Relaxed structures: ScBN2

The crystal structure of ScBN2 at 5 GPa was changed from P3m1 to Pna21 or I41/amd. The composition was held, and the atoms and the lattice relaxed at 5 GPa within each structure's symmetry.

ScBN2 (P3m1), at 5 GPa, relaxed in r2SCAN (our DFT code):
{"group": "P3m1", "cell": {"a": 3.039, "c": 4.941}, "sites": [["B", "1a", 0, 0, 0.5226], ["N", "1a", 0, 0, 0.8188], ["N", "1c", "2/3", "1/3", 0.4214], ["Sc", "1c", "2/3", "1/3", 0.9972]]}

ScBN2 (P3m1), at 5 GPa, relaxed in PBEsol (VASP):
{"group": "P3m1", "cell": {"a": 3.0, "c": 4.976}, "sites": [["B", "1a", 0, 0, 0.52], ["N", "1a", 0, 0, 0.8167], ["N", "1c", "2/3", "1/3", 0.4226], ["Sc", "1c", "2/3", "1/3", 0.0007]]}

ScBN2 (Pna21), at 5 GPa, relaxed in r2SCAN (our DFT code):
{"group": "Pna2_1", "cell": {"a": 4.865, "b": 6.423, "c": 4.578}, "sites": [["B", "4a", 0.0668, 0.1289, 0.9975], ["N", "4a", 0.0202, 0.9199, 0.821], ["N", "4a", 0.1035, 0.6688, 0.4343], ["Sc", "4a", 0.1305, 0.6092, 0.9691]]}

ScBN2 (Pna21), at 5 GPa, relaxed in PBEsol (VASP):
{"group": "Pna2_1", "cell": {"a": 4.803, "b": 6.449, "c": 4.556}, "sites": [["B", "4a", 0.0697, 0.1294, 0.9969], ["N", "4a", 0.0272, 0.9206, 0.819], ["N", "4a", 0.1006, 0.6689, 0.4357], ["Sc", "4a", 0.1324, 0.6085, 0.9704]]}

ScBN2 (Pna21), at 5 GPa, relaxed in PBE (GPAW):
{"group": "Pna2_1", "cell": {"a": 4.887, "b": 6.434, "c": 4.588}, "sites": [["B", "4a", 0.067, 0.1288, 0.9976], ["N", "4a", 0.0206, 0.9197, 0.8212], ["N", "4a", 0.1043, 0.6688, 0.4345], ["Sc", "4a", 0.1309, 0.609, 0.9687]]}

ScBN2 (I41/amd), at 5 GPa, relaxed in r2SCAN (our DFT code):
{"group": "I4_1/amd", "origin": 2, "cell": {"a": 4.809, "c": 6.814}, "sites": [["B", "4b", 0, 0.25, 0.375], ["N", "8e", 0, 0.25, 0.1718], ["Sc", "4a", 0, 0.25, 0.875]]}

ScBN2 (I41/amd), at 5 GPa, relaxed in PBEsol (VASP):
{"group": "I4_1/amd", "origin": 2, "cell": {"a": 4.679, "c": 6.876}, "sites": [["B", "4b", 0, 0.25, 0.375], ["N", "8e", 0, 0.25, 0.1702], ["Sc", "4a", 0, 0.25, 0.875]]}

ScBN2 (I41/amd), at 5 GPa, relaxed in PBE (GPAW):
{"group": "I4_1/amd", "origin": 2, "cell": {"a": 4.789, "c": 6.857}, "sites": [["B", "4b", 0, 0.25, 0.375], ["N", "8e", 0, 0.25, 0.1713], ["Sc", "4a", 0, 0.25, 0.875]]}
